Crystal record: Ta4Ge3C (Pm)

This crystal was modelled from SiGe (Ama2; itself made from Si by substitution) by replacing 25% of the Ge by C in an ordered pattern, then replacing Si by Ta.

We optimised the atoms and lattice with plane-wave PBE in GPAW, keeping the symmetry. For comparison we relaxed it with the machine-learned potential PET-OMAD-S and PBEsol (VASP).

Computing times, on virtual CPUs of a shared server
Method | k-points | One run
PBE (GPAW) | 10×6×6 | 2.5 min on 6 CPUs
PBEsol (VASP) | 10×6×6 | not given
r2SCAN (VASP) | 10×6×6 | not given
PET-OMAD-S | n/a | under 1 s on 1 CPU
One run is the wall time to compute the 8-atom cell from scratch, at fixed geometry with those k-points, plus any analysis of its bands, orbitals and charges, which differs between methods.

An atom moved by 2.1 Å as the cell relaxed, so its bonds may not be those that it was built with. The cell's proportions changed by 52% as it relaxed. A machine-learned potential finds that this structure, once disturbed, distorts and gains at least 110 meV per atom. The density of states is a broadened average over interpolated bands, and can be 20% or more from the value at the Fermi level itself. The formation energy's elemental references include diamond-cubic C.

The crystal is monoclinic (Pm). Its primitive cell in extended XYZ format, in Å:
8
Lattice="0 0 -2.9269 3.4311 6.2669 0 3.6587 -6.4099 0" pbc="T T T"
Ta 4.897 1.554 -0.732
Ta 6.035 -1.011 -2.195
Ta 2.334 2.536 -2.195
Ta 3.642 -2.728 -0.732
C 2.745 0.882 -0.732
Ge 3.461 -0.311 -2.195
Ge 4.131 -5.452 -0.732
Ge 4.658 3.887 -2.195

Property | Method and value
Formation energy (eV/atom) | PBE gives 0.170, PET-OMAD-S gives 0.122, PBEsol gives 0.142
Volume per atom (Å³) | PBE gives 16.44, PET-OMAD-S gives 15.83, PBEsol gives 15.93
Density of states at E_F (states/eV per atom) | PBE gives 0.51, PBEsol gives 0.49

It has no band gap in PBE, and the states at the Fermi level are mainly Ta d.

At 0 K, PET-OMAD-S finds it unstable, with imaginary vibration at the zone centre (down to 141i cm⁻¹). In PBE it is unstable against its elements.